Crystal record: CsClF2 (P63/mmc)

This crystal was derived from CsIF2 (P63/mmc) by replacing I by Cl.

Method
We optimised the atoms and lattice with plane-wave HSE06 in VASP, keeping the symmetry. For comparison we relaxed it with r2SCAN (VASP) and the machine-learned potential PET-MAD-S 1.6.

Computing times, on virtual CPUs of a shared Intel Xeon server
Method | k-points | One run
HSE06 (VASP) | 3×3×1 | not given
r2SCAN (VASP) | 6×6×2 | not given
r2SCAN+D3(BJ) (GPAW) | 6×6×2 | 6.9 min on 2 CPUs
SOGGA11-X (VASP) | 4×4×1 | not given
PET-MAD-S 1.6 | n/a | under 1 s on 1 CPU
One run is the wall time to compute the 8-atom cell from scratch, at fixed geometry with those k-points, plus any analysis of its bands, orbitals and charges, which differs between methods. Semilocal runs correct the energies, forces and stresses of HSE06 (VASP) for a coarse k-mesh, and a single run's time leaves them out.

The HSE06 k-mesh is coarse, which can put its gap about 0.1 eV off.

Structure
The crystal is hexagonal (P63/mmc). Its primitive cell in POSCAR format:
CsClF2
1.0
4.9342 0 0
-2.4671 4.2732 0
0 0 11.6965
F Cl Cs
4 2 2
Direct
0.3333 0.6667 0.0923
0.6667 0.3333 0.9077
0.6667 0.3333 0.5923
0.3333 0.6667 0.4077
0.3333 0.6667 0.25
0.6667 0.3333 0.75
0 0 0
0 0 0.5

Cs has 6 F at 3.05 Å.

Properties
Property | HSE06 | r2SCAN | PET-MAD-S 1.6
Band gap (eV) | 5.62 | 4.09 | n/a
Formation energy (eV/atom) | −1.718 | −1.838 | −1.813
Volume per atom (Å³) | 30.83 | 29.55 | 29.94
Harmonic-mean electron mass (m_e) | n/a | 1.598 | n/a
Highest TO phonon at Γ (cm⁻¹) | n/a | n/a | 508

In HSE06 the gap is direct; the valence edge is mainly Cl p and F p; the conduction edge is mainly Cl p and F p. SOGGA11-X typically makes a semiconductor's gap 1.6 eV too wide. The hybrid SOGGA11-X in the program VASP disagrees on the band gap, giving 8.01 eV.

Stability
At 0 K, HSE06 finds almost no stiffness against one strain, though local-orbital BLYP in the program SIESTA finds no imaginary vibration at the zone centre.